NbRhPb (F-43m)

NbRhPb was built from NbRhSn (F-43m) by replacing Sn by Pb.

How was it computed?
The geometry is from r2SCAN (VASP, 500 eV cutoff) under symmetry constraints. Single-point runs followed with the hybrid HSE06 (VASP).

Computing times, on virtual CPUs of a shared Intel Xeon server
Method | k-points | One run
r2SCAN (VASP) | 9×9×9 | not given
MS2 (GPAW) | 9×9×9 | 57 s on 2 CPUs
LMBJ (VASP) | 9×9×9 | not given
revM06 (VASP) | 5×5×5 | not given
HSE06 (VASP) | 5×5×5 | not given
RPA@r2SCAN (VASP) | n/a | not given
One run is the wall time to compute the 3-atom cell from scratch, at fixed geometry with those k-points, plus any analysis of its bands, orbitals and charges, which differs between methods. The RPA's time for a cell covers about twenty starts of its program, on the primitive cell and several k-meshes, which count as one run.

Spin-orbit coupling is left out of the gap, though the crystal holds Pb. A mobility here is the drift mobility that phonons alone allow, with no impurities, defects or alloy disorder; a Hall mobility can be 0.6 to 2 times that. It is from the Boltzmann equation at the r2SCAN geometry, with bands fitted to a separate HSE06 run and spin–orbit coupling added. The phonons and couplings are PBEsol's, as the program for them takes no meta-GGA. The phonons are adjusted to match the speeds of sound and zone-centre vibrations of r2SCAN (VASP), and PBEsol's permittivity is lowered by a rule tuned to measured ones. In tests with r2SCAN the mobility was 0.7 to 1.2 times the highest measured one for the purest crystals (Si, Ge, GaAs and InP). Across 33 crystals this ratio was typically 1.3, as it was with PBEsol, and between 0.8 and 5 in four cases out of five. A change of under about 10% can be numerical.

Where are the atoms?
The crystal is cubic (F-43m). Its primitive cell in extended XYZ format, in Å:
3
Lattice="0 3.1266 3.1266 3.1266 0 3.1266 3.1266 3.1266 0" pbc="T T T"
Nb 0 0 0
Rh 4.69 4.69 4.69
Pb 3.127 3.127 3.127

What is known of its stability?
At 0 K, r2SCAN finds no imaginary vibration at the zone centre. The RPA's numerical error is about 5 meV per atom in a crystal with a clear gap and 15 in one without, or at times three times that, so it doesn't resolve smaller differences. In RPA@r2SCAN (VASP), at the r2SCAN geometry, this crystal's formation energy from the elements is −0.230 eV/atom.

What does the calculation predict?
Property | Method and value
Band gap (eV) | r2SCAN gives 1.01, HSE06 gives 1.47
Formation energy (eV/atom) | r2SCAN gives −0.265
Volume per atom (Å³) | r2SCAN gives 20.38
Electron mobility at 300 K (mean over directions), in cm²/(V s) | r2SCAN gives 483

In r2SCAN the gap is indirect; the valence edge is mainly Rh d and Pb p; the conduction edge is mainly Nb d. revM06 typically makes a semiconductor's gap 1.3 eV too wide. The hybrid revM06 in the program VASP disagrees on the band gap, giving 2.82 eV. The machine-learned potential SevenNet-l3i5+D3(BJ) disagrees on the formation energy, giving −0.011 eV/atom.